Relaxed structures: BaMgAgGa

One point defect at a time was put into BaMgAgGa: Mg-on-Ba antisite; Ba interstitial; Xe interstitial. The perfect cell has 32 atoms. Its lattice was held, and the atoms relaxed.

A neutral Mg-on-Ba antisite in BaMgAgGa (R3m), 32-atom cell, relaxed in PBEsol:
{"group": "R3m", "cell": {"a": 9.398, "c": 34.352}, "sites": [["Ag", "3a", 0, 0, 0.4045], ["Ag", "3a", 0, 0, 0.9221], ["Ag", "9b", 0.1672, 0.3345, 0.2385], ["Ag", "9b", 0.1675, 0.335, 0.7365], ["Ba", "3a", 0, 0, 0.4994], ["Ba", "9b", 0.1674, 0.3348, 0.8326], ["Ba", "9b", 0.168, 0.336, 0.3333], ["Ga", "3a", 0, 0, 0.0898], ["Ga", "3a", 0, 0, 0.5995], ["Ga", "9b", 0.0016, 0.5008, 0.6012], ["Ga", "9b", 0.1672, 0.3345, 0.4339], ["Mg", "3a", 0, 0, 0.0053], ["Mg", "3a", 0, 0, 0.2503], ["Mg", "3a", 0, 0, 0.7494], ["Mg", "9b", 0.1673, 0.3346, 0.0788], ["Mg", "9b", 0.1673, 0.3346, 0.582]]}

A neutral Mg-on-Ba antisite in BaMgAgGa (R3m), 32-atom cell, relaxed in r2SCAN:
{"group": "R3m", "cell": {"a": 9.471, "c": 35.164}, "sites": [["Ag", "3a", 0, 0, 0.405], ["Ag", "3a", 0, 0, 0.9137], ["Ag", "9b", 0.1669, 0.3338, 0.7384], ["Ag", "9b", 0.1671, 0.3342, 0.2398], ["Ba", "3a", 0, 0, 0.5005], ["Ba", "9b", 0.0029, 0.5015, 0.4998], ["Ba", "9b", 0.1674, 0.3347, 0.3342], ["Ga", "3a", 0, 0, 0.0753], ["Ga", "3a", 0, 0, 0.6012], ["Ga", "9b", 0.0027, 0.5013, 0.5999], ["Ga", "9b", 0.1673, 0.3345, 0.4346], ["Mg", "3a", 0, 0, 0.2501], ["Mg", "3a", 0, 0, 0.7525], ["Mg", "3a", 0, 0, 0.9939], ["Mg", "9b", 0, 0.5, 0.2515], ["Mg", "9b", 0.1682, 0.3364, 0.0812]]}

A neutral Ba interstitial in BaMgAgGa (R3m), 32-atom cell, relaxed in PBEsol:
33
Lattice="4.6991 -8.1391 0 9.3982 0 0 -4.6991 2.713 11.4505" pbc="T T T"
Ba 2.35 -4.059 0.481
Ba 7.049 -6.824 1.762
Ga 11.748 -6.793 2.451
Ga 4.7 -2.692 2.457
Ga 9.397 -2.692 2.457
Mg 7.049 -1.355 2.88
Ag 7.049 -4.01 3.434
Mg 4.572 -5.346 3.468
Mg 9.526 -5.346 3.468
Ag -0.055 -0.031 3.458
Ag 4.754 -0.031 3.458
Mg 2.35 -1.516 3.559
Ag 2.35 -4.085 4.044
Ba 5.028 -2.532 5.895
Ba 9.069 -2.532 5.895
Ba 7.049 0.996 5.892
Ba 2.35 1.376 5.897
Mg 2.35 -4.057 6.927
Ga 4.592 -5.367 7.97
Ga 9.505 -5.367 7.97
Ga 2.35 -1.461 7.961
Ga 7.049 -1.358 8.528
Mg 7.049 -4.083 8.753
Mg 0.01 0.006 8.751
Mg 4.69 0.006 8.751
Ag 2.35 1.351 9.148
Ag 0.09 -2.764 9.19
Ag 4.609 -2.764 9.19
Ag -2.35 1.448 9.202
Ga 2.35 -4.08 9.767
Ba 2.35 -1.089 11.438
Ba 0.254 2.577 11.426
Ba 4.445 2.577 11.426

A neutral Xe interstitial in BaMgAgGa (R3m), 32-atom cell, relaxed in PBEsol:
33
Lattice="4.6991 -8.1391 0 9.3982 0 0 -4.6991 2.713 11.4505" pbc="T T T"
Ba 7.048 -3.893 0.007
Ba 4.852 -0.089 0.007
Ba 9.246 -0.088 0.007
Ba 2.349 -4.07 0.421
Xe 7.05 -6.782 1.751
Ga 11.747 -6.756 2.486
Ga 4.676 -2.726 2.485
Ga 9.421 -2.727 2.486
Mg 7.049 -1.357 2.733
Ag 7.049 -3.939 3.572
Ag -0.113 -0.065 3.571
Ag 4.812 -0.065 3.572
Mg 4.623 -5.382 3.73
Mg 9.474 -5.382 3.734
Ag 2.35 -4.069 3.722
Mg 2.35 -1.444 3.73
Ba 5.073 -2.497 5.885
Ba 9.025 -2.496 5.887
Ba 7.05 0.925 5.887
Ba 2.349 1.356 6.052
Mg 2.35 -4.069 6.518
Ga 4.515 -5.32 7.904
Ga 9.582 -5.32 7.903
Ga 2.35 -1.569 7.904
Ga 7.048 -1.357 8.552
Mg 7.049 -4.109 8.767
Mg 0.034 0.02 8.768
Mg 4.665 0.02 8.767
Ag 0.046 -2.74 9.171
Ag 4.653 -2.74 9.169
Ag -2.35 1.41 9.171
Ag 2.349 1.356 9.269
Ga 2.35 -4.07 9.414

A neutral Xe interstitial in BaMgAgGa (R3m), 32-atom cell, relaxed in r2SCAN:
33
Lattice="4.7353 -8.2017 0 9.4705 0 0 -4.7353 2.7339 11.7214" pbc="T T T"
Ba 7.103 -3.902 0.009
Ba 4.907 -0.1 0.009
Ba 9.298 -0.099 0.009
Ba 2.368 -4.101 0.514
Xe 7.103 -6.835 1.743
Ga 11.838 -6.84 2.547
Ga 4.74 -2.731 2.548
Ga 9.466 -2.732 2.547
Mg 7.103 -1.367 2.842
Mg 4.627 -5.405 3.671
Mg 9.579 -5.405 3.673
Ag 7.103 -3.971 3.658
Mg 2.368 -1.492 3.671
Ag -0.112 -0.065 3.657
Ag 4.848 -0.065 3.658
Ag 2.367 -4.101 4.018
Ba 5.076 -2.537 6.013
Ba 9.129 -2.537 6.013
Ba 7.103 0.973 6.013
Ba 2.367 1.367 6.129
Mg 2.368 -4.101 6.856
Ga 4.577 -5.377 8.134
Ga 9.628 -5.377 8.134
Ga 2.368 -1.549 8.134
Ga 7.103 -1.367 8.8
Mg 7.103 -4.139 8.958
Mg 0.033 0.019 8.958
Mg 4.702 0.019 8.958
Ag 0.043 -2.759 9.368
Ag 4.693 -2.759 9.368
Ag -2.368 1.417 9.368
Ag 2.368 1.367 9.455
Ga 2.368 -4.101 9.663
